Relaxed structures: SiO2

Biaxial strain was applied to SiO2 in the (001) plane. Positive strain is tensile. The atoms and the rest of the lattice relaxed, so that the only stress is the imposed one.

SiO2 (P41212), -0.5% biaxial strain in the (001) plane, relaxed in HSE06 (VASP):
{"group": "P4_12_12", "cell": {"a": 5.051, "c": 7.081}, "sites": [["O", "8b", 0.0892, 0.7579, 0.4212], ["Si", "4a", 0.2075, 0.2075, 0]]}

SiO2 (P41212), -0.5% biaxial strain in the (001) plane, relaxed in PBEsol (VASP):
{"group": "P4_12_12", "cell": {"a": 5.021, "c": 7.024}, "sites": [["O", "8b", 0.1032, 0.7606, 0.4285], ["Si", "4a", 0.2011, 0.2011, 0]]}

SiO2 (P41212), -0.5% biaxial strain in the (001) plane, relaxed in r2SCAN (VASP):
{"group": "P4_12_12", "cell": {"a": 4.966, "c": 6.918}, "sites": [["O", "8b", 0.1116, 0.7622, 0.4321], ["Si", "4a", 0.1962, 0.1962, 0]]}

SiO2 (P41212), +0.5% biaxial strain in the (001) plane, relaxed in HSE06 (VASP):
{"group": "P4_12_12", "cell": {"a": 5.102, "c": 7.099}, "sites": [["O", "8b", 0.0799, 0.7565, 0.4172], ["Si", "4a", 0.2119, 0.2119, 0]]}

SiO2 (P41212), +0.5% biaxial strain in the (001) plane, relaxed in PBEsol (VASP):
{"group": "P4_12_12", "cell": {"a": 5.071, "c": 7.047}, "sites": [["O", "8b", 0.0945, 0.7591, 0.4249], ["Si", "4a", 0.2052, 0.2052, 0]]}

SiO2 (P41212), +0.5% biaxial strain in the (001) plane, relaxed in r2SCAN (VASP):
{"group": "P4_12_12", "cell": {"a": 5.015, "c": 6.946}, "sites": [["O", "8b", 0.1031, 0.7607, 0.4286], ["Si", "4a", 0.2003, 0.2003, 0]]}

SiO2 (P41212), +1% biaxial strain in the (001) plane, relaxed in HSE06 (VASP):
{"group": "P4_12_12", "cell": {"a": 5.127, "c": 7.131}, "sites": [["O", "8b", 0.0731, 0.7554, 0.4139], ["Si", "4a", 0.2152, 0.2152, 0]]}

SiO2 (P41212), +1% biaxial strain in the (001) plane, relaxed in PBEsol (VASP):
{"group": "P4_12_12", "cell": {"a": 5.097, "c": 7.062}, "sites": [["O", "8b", 0.0898, 0.7583, 0.4228], ["Si", "4a", 0.2075, 0.2075, 0]]}

SiO2 (P41212), +1% biaxial strain in the (001) plane, relaxed in r2SCAN (VASP):
{"group": "P4_12_12", "cell": {"a": 5.04, "c": 6.96}, "sites": [["O", "8b", 0.0987, 0.76, 0.4268], ["Si", "4a", 0.2024, 0.2024, 0]]}

SiO2 (P41212), +1% biaxial strain in the (001) plane, other dimensions held, relaxed in HSE06 (VASP):
{"group": "P4_12_12", "cell": {"a": 5.127, "c": 7.099}, "sites": [["O", "8b", 0.075, 0.7557, 0.4151], ["Si", "4a", 0.2142, 0.2142, 0]]}

SiO2 (P41212), +1% biaxial strain in the (001) plane, other dimensions held, relaxed in PBEsol (VASP):
{"group": "P4_12_12", "cell": {"a": 5.097, "c": 7.036}, "sites": [["O", "8b", 0.0911, 0.7586, 0.4237], ["Si", "4a", 0.2068, 0.2068, 0]]}

SiO2 (P41212), +1% biaxial strain in the (001) plane, other dimensions held, relaxed in r2SCAN (VASP):
{"group": "P4_12_12", "cell": {"a": 5.04, "c": 6.932}, "sites": [["O", "8b", 0.0999, 0.7602, 0.4276], ["Si", "4a", 0.2017, 0.2017, 0]]}
